Relaxed structures: CdZn5S5Se

In CdZn5S5Se, every Cd atom was replaced by Mg or Hg. Each began in the structure of CdZn5S5Se, and the atoms and the lattice relaxed within its symmetry.

CdZn5S5Se (P3m1), relaxed in r2SCAN:
{"group": "P3m1", "cell": {"a": 3.89, "c": 19.227}, "sites": [["Cd", "1b", "1/3", "2/3", 0.1729], ["S", "1a", 0, 0, 0.1175], ["S", "1a", 0, 0, 0.625], ["S", "1b", "1/3", "2/3", 0.3045], ["S", "1c", "2/3", "1/3", 0.4646], ["S", "1c", "2/3", "1/3", 0.7849], ["Se", "1b", "1/3", "2/3", 0.9505], ["Zn", "1a", 0, 0, 0.5034], ["Zn", "1a", 0, 0, 0.9969], ["Zn", "1b", "1/3", "2/3", 0.8232], ["Zn", "1c", "2/3", "1/3", 0.3432], ["Zn", "1c", "2/3", "1/3", 0.6635]]}

MgZn5S5Se (P3m1), relaxed in r2SCAN:
{"group": "P3m1", "cell": {"a": 3.873, "c": 19.016}, "sites": [["Mg", "1b", "1/3", "2/3", 0.1699], ["S", "1a", 0, 0, 0.1241], ["S", "1a", 0, 0, 0.6242], ["S", "1b", "1/3", "2/3", 0.2991], ["S", "1c", "2/3", "1/3", 0.4617], ["S", "1c", "2/3", "1/3", 0.7863], ["Se", "1b", "1/3", "2/3", 0.9541], ["Zn", "1a", 0, 0, 0.0018], ["Zn", "1a", 0, 0, 0.5011], ["Zn", "1b", "1/3", "2/3", 0.8252], ["Zn", "1c", "2/3", "1/3", 0.339], ["Zn", "1c", "2/3", "1/3", 0.6634]]}

MgZn5S5Se (P3m1), relaxed in PBEsol:
{"group": "P3m1", "cell": {"a": 3.851, "c": 18.926}, "sites": [["Mg", "1b", "1/3", "2/3", 0.1703], ["S", "1a", 0, 0, 0.1234], ["S", "1a", 0, 0, 0.6243], ["S", "1b", "1/3", "2/3", 0.3], ["S", "1c", "2/3", "1/3", 0.4621], ["S", "1c", "2/3", "1/3", 0.786], ["Se", "1b", "1/3", "2/3", 0.9535], ["Zn", "1a", 0, 0, 0.0014], ["Zn", "1a", 0, 0, 0.5013], ["Zn", "1b", "1/3", "2/3", 0.8247], ["Zn", "1c", "2/3", "1/3", 0.3395], ["Zn", "1c", "2/3", "1/3", 0.6633]]}

HgZn5S5Se (P3m1), relaxed in PBEsol (doubtful: two programs disagree under PBEsol):
{"group": "P3m1", "cell": {"a": 3.867, "c": 19.146}, "sites": [["Hg", "1b", "1/3", "2/3", 0.1752], ["S", "1a", 0, 0, 0.1164], ["S", "1a", 0, 0, 0.6249], ["S", "1b", "1/3", "2/3", 0.3056], ["S", "1c", "2/3", "1/3", 0.4648], ["S", "1c", "2/3", "1/3", 0.7844], ["Se", "1b", "1/3", "2/3", 0.9496], ["Zn", "1a", 0, 0, 0.5035], ["Zn", "1a", 0, 0, 0.9963], ["Zn", "1b", "1/3", "2/3", 0.8225], ["Zn", "1c", "2/3", "1/3", 0.3436], ["Zn", "1c", "2/3", "1/3", 0.6633]]}

MgZn5S5Se (P3m1), held on the lattice of CdZn5S5Se, relaxed in r2SCAN:
{"group": "P3m1", "cell": {"a": 3.89, "c": 19.227}, "sites": [["Mg", "1b", "1/3", "2/3", 0.1699], ["S", "1a", 0, 0, 0.1238], ["S", "1a", 0, 0, 0.6241], ["S", "1b", "1/3", "2/3", 0.299], ["S", "1c", "2/3", "1/3", 0.4616], ["S", "1c", "2/3", "1/3", 0.7861], ["Se", "1b", "1/3", "2/3", 0.954], ["Zn", "1a", 0, 0, 0.0019], ["Zn", "1a", 0, 0, 0.5014], ["Zn", "1b", "1/3", "2/3", 0.8254], ["Zn", "1c", "2/3", "1/3", 0.3393], ["Zn", "1c", "2/3", "1/3", 0.6636]]}

MgZn5S5Se (P3m1), held on the lattice of CdZn5S5Se, relaxed in PBEsol:
{"group": "P3m1", "cell": {"a": 3.865, "c": 19.095}, "sites": [["Mg", "1b", "1/3", "2/3", 0.1703], ["S", "1a", 0, 0, 0.1231], ["S", "1a", 0, 0, 0.6242], ["S", "1b", "1/3", "2/3", 0.2998], ["S", "1c", "2/3", "1/3", 0.4621], ["S", "1c", "2/3", "1/3", 0.7859], ["Se", "1b", "1/3", "2/3", 0.9534], ["Zn", "1a", 0, 0, 0.0014], ["Zn", "1a", 0, 0, 0.5015], ["Zn", "1b", "1/3", "2/3", 0.8249], ["Zn", "1c", "2/3", "1/3", 0.3398], ["Zn", "1c", "2/3", "1/3", 0.6635]]}
